Monoclinic Sr2ZnGa2 from first principles

The starting structure is a calculated one from the Alexandria database (agm003391652).

How was it computed?
Structure relaxed by PBEsol in a DFT program. Also run on that structure: the hybrid HSE06. Relaxed separately: the machine-learned potential MACE-MPA-0 and r2SCAN.

Computing times, on virtual CPUs of a shared AMD EPYC server
Method | k-points | One run
PBEsol | 8×8×4 | 98 s on 1 CPU
r2SCAN | 8×8×4 | 85 s on 1 CPU
HSE06 | 8×8×4 | 65 s on 12 CPUs
HSE12 | 8×8×4 | 63 s on 12 CPUs
MACE-MPA-0 | n/a | under 1 s on 1 CPU
One run is the wall time to compute the 10-atom cell from scratch, at fixed geometry with those k-points, plus any analysis of its bands, orbitals and charges, which differs between methods.

HSE06 tends to make a metal's bands too wide and its moments too large, so a GGA is often nearer to measurement. The density of states is a broadened average over interpolated bands, and can be 20% or more from the value at the Fermi level itself.

What does the calculation predict?
Formation energy (eV/atom): PBEsol gives −0.381, MACE-MPA-0 gives −0.388, r2SCAN gives −0.428
Volume per atom (Å³): PBEsol gives 25.35, MACE-MPA-0 gives 26.95, r2SCAN gives 26.26
Bulk modulus (GPa): PBEsol gives 39, MACE-MPA-0 gives 32, r2SCAN gives 38
Density of states at E_F (states/eV per atom): PBEsol gives 0.64, HSE06 gives 0.48, r2SCAN gives 0.58
Shear modulus (GPa): PBEsol gives 22, MACE-MPA-0 gives 18, r2SCAN gives 23
Debye temperature from elasticity (K): PBEsol gives 237, MACE-MPA-0 gives 219, r2SCAN gives 243

It has no band gap in PBEsol. It has none in HSE06 or HSE12 either.

What is known of its stability?
At 0 K, PBEsol finds no imaginary vibration at the zone centre.

Where are the atoms?
The crystal is monoclinic (C2/m). Its primitive cell in POSCAR format:
Sr2ZnGa2
1.0
5.4271 -2.357 0.0276
5.4271 2.357 0.0276
-5.2993 0 9.8837
Zn Ga Sr
2 4 4
Direct
0.3721 0.3721 0.1466
0.6279 0.6279 0.8534
0.0841 0.0841 0.9446
0.9159 0.9159 0.0554
0.3889 0.3889 0.3884
0.6111 0.6111 0.6116
0.0884 0.0884 0.3867
0.9116 0.9116 0.6133
0.3147 0.3147 0.8344
0.6853 0.6853 0.1656